Sn2GeSi21 (Cmm2)

This crystal was built from GeSi7 (Cmm2; itself made from Si by substitution) by replacing 66.7% of the Ge by Sn in an ordered pattern.

Structure relaxed by PBE in the program VASP. Also run on that structure: the hybrid HSE06@PBE (GPAW) and LDA (GPAW). Relaxed separately: the machine-learned potential PET-MAD-S 1.6.

Computing times, on virtual CPUs of a shared server
Method | k-points | One run
PBE (VASP) | 3×3×2 | not given
LDA (GPAW) | 3×3×2 | 3.8 min on 4 CPUs
HSE06@PBE (GPAW) | 2×2×1 | 80 s on 4 CPUs
PET-MAD-S 1.6 | n/a | under 1 s on 1 CPU
One run is the wall time to compute the 24-atom cell from scratch, at fixed geometry with those k-points, plus any analysis of its bands, orbitals and charges, which differs between methods.

In a related crystal, the band gap still moved on a denser k-mesh. The HSE06@PBE k-mesh misses a band edge, which was reached by a step of 0.08 eV along the PBE bands. A review of the runs doubts the band gap from PBE (VASP), LDA (GPAW) and HSE06@PBE (GPAW), as the k-points may have missed a band edge, or a crossing of bands.

Band gap (eV): PBE gives 0.26, HSE06@PBE gives 0.75, LDA gives 0.16
Formation energy (eV/atom): PBE gives 0.143, PET-MAD-S 1.6 gives 0.163
Volume per atom (Å³): PBE gives 22.86, PET-MAD-S 1.6 gives 22.55
Bulk modulus (GPa): PET-MAD-S 1.6 gives 75

The tight-binding model GFN1-xTB has no result, as it failed a test of convergence.

At 0 K, PET-MAD-S 1.6 finds no imaginary vibration at the zone centre. In PBE it is unstable against its elements.

data_Sn2GeSi21
_symmetry_space_group_name_H-M 'Cmm2'
_symmetry_Int_Tables_number 35
_cell_length_a 9.56
_cell_length_b 11.791
_cell_length_c 9.733
_cell_angle_alpha 90
_cell_angle_beta 90
_cell_angle_gamma 90
loop_
_atom_site_label
_atom_site_fract_x
_atom_site_fract_y
_atom_site_fract_z
Si1 0 0 0.847
Si2 0 0.3441 0.8337
Si3 0.3207 0.166 0.0059
Si4 0.1808 0 0.0138
Si5 0 0.1658 0.3183
Si6 0 0.5 0.3131
Si7 0 0 0.1828
Si8 0 0.3311 0.1785
Si9 0.1846 0.1655 0.4831
Si10 0.3244 0 0.4871
Sn1 0 0.168 0.682
Ge1 0 0.5 0.6745